Relaxed structures: Sn2ZrS3Te3

In Sn2ZrS3Te3, every Zr atom was replaced by Mo, Ta or Pt. Each began in the structure of Sn2ZrS3Te3, and the atoms and the lattice relaxed within its symmetry.

Sn2ZrS3Te3 (P3m1), relaxed in optB86b-vdW (VASP):
{"group": "P3m1", "cell": {"a": 3.846, "c": 18.984}, "sites": [["S", "1b", "1/3", "2/3", 0.0972], ["S", "1b", "1/3", "2/3", 0.4011], ["S", "1c", "2/3", "1/3", 0.2494], ["Sn", "1a", 0, 0, 0.3247], ["Sn", "1a", 0, 0, 0.656], ["Te", "1b", "1/3", "2/3", 0.7566], ["Te", "1c", "2/3", "1/3", 0.5556], ["Te", "1c", "2/3", "1/3", 0.9292], ["Zr", "1a", 0, 0, 0.0302]]}

Sn2ZrS3Te3 (P3m1), relaxed in optB88-vdW (CP2K):
{"group": "P3m1", "cell": {"a": 3.927, "c": 19.137}, "sites": [["S", "1b", "1/3", "2/3", 0.0982], ["S", "1b", "1/3", "2/3", 0.399], ["S", "1c", "2/3", "1/3", 0.2479], ["Sn", "1a", 0, 0, 0.323], ["Sn", "1a", 0, 0, 0.6541], ["Te", "1b", "1/3", "2/3", 0.7542], ["Te", "1c", "2/3", "1/3", 0.5545], ["Te", "1c", "2/3", "1/3", 0.935], ["Zr", "1a", 0, 0, 0.0343]]}

Sn2MoS3Te3 (P3m1), unstable to distortion according to a learned potential, relaxed in rVV10 (our DFT code):
{"group": "P3m1", "cell": {"a": 3.731, "c": 19.514}, "sites": [["Mo", "1a", 0, 0, 0.0363], ["S", "1b", "1/3", "2/3", 0.0984], ["S", "1b", "1/3", "2/3", 0.3937], ["S", "1c", "2/3", "1/3", 0.2394], ["Sn", "1a", 0, 0, 0.3159], ["Sn", "1a", 0, 0, 0.6576], ["Te", "1b", "1/3", "2/3", 0.7695], ["Te", "1c", "2/3", "1/3", 0.5484], ["Te", "1c", "2/3", "1/3", 0.9407]]}

Sn2MoS3Te3 (P3m1), unstable to distortion according to a learned potential, relaxed in optB86b-vdW (VASP):
{"group": "P3m1", "cell": {"a": 3.655, "c": 19.391}, "sites": [["Mo", "1a", 0, 0, 0.0342], ["S", "1b", "1/3", "2/3", 0.0978], ["S", "1b", "1/3", "2/3", 0.3946], ["S", "1c", "2/3", "1/3", 0.2395], ["Sn", "1a", 0, 0, 0.3164], ["Sn", "1a", 0, 0, 0.6589], ["Te", "1b", "1/3", "2/3", 0.7701], ["Te", "1c", "2/3", "1/3", 0.5497], ["Te", "1c", "2/3", "1/3", 0.9388]]}

Sn2MoS3Te3 (P3m1), unstable to distortion according to a learned potential, relaxed in optB88-vdW (CP2K):
{"group": "P3m1", "cell": {"a": 3.748, "c": 19.623}, "sites": [["Mo", "1a", 0, 0, 0.0393], ["S", "1b", "1/3", "2/3", 0.0986], ["S", "1b", "1/3", "2/3", 0.3913], ["S", "1c", "2/3", "1/3", 0.2386], ["Sn", "1a", 0, 0, 0.3144], ["Sn", "1a", 0, 0, 0.6569], ["Te", "1b", "1/3", "2/3", 0.768], ["Te", "1c", "2/3", "1/3", 0.5485], ["Te", "1c", "2/3", "1/3", 0.9444]]}

Sn2TaS3Te3 (P3m1), relaxed in rVV10 (our DFT code):
{"group": "P3m1", "cell": {"a": 3.761, "c": 19.557}, "sites": [["S", "1b", "1/3", "2/3", 0.0995], ["S", "1b", "1/3", "2/3", 0.3957], ["S", "1c", "2/3", "1/3", 0.2426], ["Sn", "1a", 0, 0, 0.3186], ["Sn", "1a", 0, 0, 0.6571], ["Ta", "1a", 0, 0, 0.0327], ["Te", "1b", "1/3", "2/3", 0.7679], ["Te", "1c", "2/3", "1/3", 0.549], ["Te", "1c", "2/3", "1/3", 0.9368]]}

Sn2TaS3Te3 (P3m1), relaxed in optB86b-vdW (VASP):
{"group": "P3m1", "cell": {"a": 3.689, "c": 19.43}, "sites": [["S", "1b", "1/3", "2/3", 0.0986], ["S", "1b", "1/3", "2/3", 0.3968], ["S", "1c", "2/3", "1/3", 0.2431], ["Sn", "1a", 0, 0, 0.3194], ["Sn", "1a", 0, 0, 0.6585], ["Ta", "1a", 0, 0, 0.0305], ["Te", "1b", "1/3", "2/3", 0.7682], ["Te", "1c", "2/3", "1/3", 0.5508], ["Te", "1c", "2/3", "1/3", 0.9341]]}

Sn2TaS3Te3 (P3m1), relaxed in optB88-vdW (CP2K):
{"group": "P3m1", "cell": {"a": 3.773, "c": 19.665}, "sites": [["S", "1b", "1/3", "2/3", 0.0998], ["S", "1b", "1/3", "2/3", 0.3934], ["S", "1c", "2/3", "1/3", 0.2417], ["Sn", "1a", 0, 0, 0.3171], ["Sn", "1a", 0, 0, 0.6565], ["Ta", "1a", 0, 0, 0.0351], ["Te", "1b", "1/3", "2/3", 0.7666], ["Te", "1c", "2/3", "1/3", 0.5491], ["Te", "1c", "2/3", "1/3", 0.9407]]}

Sn2PtS3Te3 (P3m1), relaxed in rVV10 (our DFT code):
{"group": "P3m1", "cell": {"a": 3.934, "c": 17.518}, "sites": [["Pt", "1a", 0, 0, 0.0289], ["S", "1b", "1/3", "2/3", 0.0951], ["S", "1b", "1/3", "2/3", 0.3922], ["S", "1c", "2/3", "1/3", 0.2276], ["Sn", "1a", 0, 0, 0.3088], ["Sn", "1a", 0, 0, 0.6652], ["Te", "1b", "1/3", "2/3", 0.7789], ["Te", "1c", "2/3", "1/3", 0.5557], ["Te", "1c", "2/3", "1/3", 0.9476]]}

Sn2PtS3Te3 (P3m1), relaxed in optB86b-vdW (VASP):
{"group": "P3m1", "cell": {"a": 3.867, "c": 17.337}, "sites": [["Pt", "1a", 0, 0, 0.0285], ["S", "1b", "1/3", "2/3", 0.0942], ["S", "1b", "1/3", "2/3", 0.3907], ["S", "1c", "2/3", "1/3", 0.2256], ["Sn", "1a", 0, 0, 0.3072], ["Sn", "1a", 0, 0, 0.6677], ["Te", "1b", "1/3", "2/3", 0.7813], ["Te", "1c", "2/3", "1/3", 0.558], ["Te", "1c", "2/3", "1/3", 0.9468]]}

Sn2PtS3Te3 (P3m1), relaxed in optB88-vdW (CP2K):
{"group": "P3m1", "cell": {"a": 3.935, "c": 17.823}, "sites": [["Pt", "1a", 0, 0, 0.0348], ["S", "1b", "1/3", "2/3", 0.099], ["S", "1b", "1/3", "2/3", 0.3889], ["S", "1c", "2/3", "1/3", 0.2272], ["Sn", "1a", 0, 0, 0.3071], ["Sn", "1a", 0, 0, 0.6621], ["Te", "1b", "1/3", "2/3", 0.7712], ["Te", "1c", "2/3", "1/3", 0.5557], ["Te", "1c", "2/3", "1/3", 0.954]]}
